Relaxed structures: Tl2SnTe

In Tl2SnTe, every Tl atom was replaced by Al or Ga. Each began in the structure of Tl2SnTe, and the atoms and the lattice relaxed within its symmetry.

Tl2SnTe (I-42d), relaxed in PBEsol+D3 (GPAW):
{"group": "I-42d", "cell": {"a": 6.596, "c": 13.519}, "sites": [["Sn", "4a", 0, 0, 0], ["Te", "4b", 0, 0, 0.5], ["Tl", "8d", 0.2301, 0.75, 0.125]]}

Tl2SnTe (I-42d), relaxed in revTPSS (VASP):
{"group": "I-42d", "cell": {"a": 6.752, "c": 13.841}, "sites": [["Sn", "4a", 0, 0, 0], ["Te", "4b", 0, 0, 0.5], ["Tl", "8d", 0.228, 0.75, 0.125]]}

Tl2SnTe (I-42d), relaxed in B1WC (VASP):
{"group": "I-42d", "cell": {"a": 6.644, "c": 13.575}, "sites": [["Sn", "4a", 0, 0, 0], ["Te", "4b", 0, 0, 0.5], ["Tl", "8d", 0.2285, 0.75, 0.125]]}

Tl2SnTe (I-42d), relaxed in HSE06 (VASP):
{"group": "I-42d", "cell": {"a": 6.737, "c": 13.779}, "sites": [["Sn", "4a", 0, 0, 0], ["Te", "4b", 0, 0, 0.5], ["Tl", "8d", 0.228, 0.75, 0.125]]}

Tl2SnTe (I-42d), relaxed in LDA (SIESTA):
{"group": "I-42d", "cell": {"a": 6.65, "c": 13.562}, "sites": [["Sn", "4a", 0, 0, 0], ["Te", "4b", 0, 0, 0.5], ["Tl", "8d", 0.2291, 0.75, 0.125]]}

Al2SnTe (I-42d), relaxed in PBEsol+D3 (GPAW):
{"group": "I-42d", "cell": {"a": 6.159, "c": 12.412}, "sites": [["Al", "8d", 0.2346, 0.75, 0.125], ["Sn", "4a", 0, 0, 0], ["Te", "4b", 0, 0, 0.5]]}

Al2SnTe (I-42d), relaxed in GAM (VASP):
{"group": "I-42d", "cell": {"a": 6.361, "c": 12.822}, "sites": [["Al", "8d", 0.2353, 0.75, 0.125], ["Sn", "4a", 0, 0, 0], ["Te", "4b", 0, 0, 0.5]]}

Al2SnTe (I-42d), relaxed in LDA (SIESTA):
{"group": "I-42d", "cell": {"a": 6.168, "c": 12.414}, "sites": [["Al", "8d", 0.2337, 0.75, 0.125], ["Sn", "4a", 0, 0, 0], ["Te", "4b", 0, 0, 0.5]]}

Ga2SnTe (I-42d), relaxed in PBEsol+D3 (GPAW):
{"group": "I-42d", "cell": {"a": 6.123, "c": 12.349}, "sites": [["Ga", "8d", 0.2329, 0.75, 0.125], ["Sn", "4a", 0, 0, 0], ["Te", "4b", 0, 0, 0.5]]}

Ga2SnTe (I-42d), relaxed in GAM (VASP):
{"group": "I-42d", "cell": {"a": 6.443, "c": 12.999}, "sites": [["Ga", "8d", 0.2328, 0.75, 0.125], ["Sn", "4a", 0, 0, 0], ["Te", "4b", 0, 0, 0.5]]}

Ga2SnTe (I-42d), relaxed in revTPSS (VASP):
{"group": "I-42d", "cell": {"a": 6.19, "c": 12.495}, "sites": [["Ga", "8d", 0.2317, 0.75, 0.125], ["Sn", "4a", 0, 0, 0], ["Te", "4b", 0, 0, 0.5]]}

Ga2SnTe (I-42d), relaxed in B1WC (VASP):
{"group": "I-42d", "cell": {"a": 6.134, "c": 12.361}, "sites": [["Ga", "8d", 0.2326, 0.75, 0.125], ["Sn", "4a", 0, 0, 0], ["Te", "4b", 0, 0, 0.5]]}

Ga2SnTe (I-42d), relaxed in LDA (SIESTA):
{"group": "I-42d", "cell": {"a": 6.141, "c": 12.359}, "sites": [["Ga", "8d", 0.2315, 0.75, 0.125], ["Sn", "4a", 0, 0, 0], ["Te", "4b", 0, 0, 0.5]]}
